CdVO3 (P4mm)

CdVO3 was derived from PbVO3 (P4mm) by replacing Pb by Cd.

How was it computed?
Structure relaxed by PBEsol in our DFT code. Also run on that structure: SCAN (VASP) and the hybrid HSE06 (our DFT code). Relaxed separately: the machine-learned potential MACE-MPA-0.

Computing times, on virtual CPUs of a shared Intel Xeon (Granite Rapids) server
Method | k-points | One run
PBEsol (our DFT code) | 9×9×8 | 42 s on 1 CPU
SCAN (VASP) | 9×9×8 | not given
HSE06 (our DFT code) | 5×5×4 | 79 s on 2 CPUs
MACE-MPA-0 | n/a | under 1 s on 1 CPU
One run is the wall time to compute the 5-atom cell from scratch, at fixed geometry with those k-points, plus any analysis of its bands, orbitals and charges, which differs between methods.

A machine-learned potential finds that this structure, once disturbed, distorts and gains at least 44 meV per atom. The density of states is a broadened average over interpolated bands, and can be 20% or more from the value at the Fermi level itself. PBEsol often misses the gap of magnetic compounds like this one. Bulk CdVO3 was computed with parallel spins. At its relaxed geometry under PBEsol, the lower of two antiparallel starts ends within 15 meV per magnetic atom, so the true order is left open.

What does the calculation predict?
Property | Method and value
Formation energy (eV/atom) | PBEsol gives −1.746
Spin moment per atom (μB) | PBEsol gives 0.11, SCAN gives 0.18, HSE06 gives 0.20
Volume per atom (Å³) | PBEsol gives 11.94, MACE-MPA-0 gives 13.22
Bulk modulus (GPa) | PBEsol gives 76
Density of states at E_F (states/eV per atom) | PBEsol gives 0.49, SCAN gives 0.21
Shear modulus (GPa) | PBEsol gives 17
Highest phonon at Γ (cm⁻¹) | PBEsol gives 746, MACE-MPA-0 gives 766

It has no band gap in PBEsol, and the states at the Fermi level are mainly V d.

What is known of its stability?
At 0 K, PBEsol finds no imaginary vibration at the zone centre, though MACE-MPA-0 finds it unstable against strain.

Where are the atoms?
The crystal is tetragonal (P4mm). Its primitive cell in POSCAR format:
CdVO3
1.0
3.631 0 0
0 3.631 0
0 0 4.5296
O V Cd
3 1 1
Direct
0.5 0 0.8845
0 0.5 0.8845
0 0 0.3706
0 0 0.9997
0.5 0.5 0.5507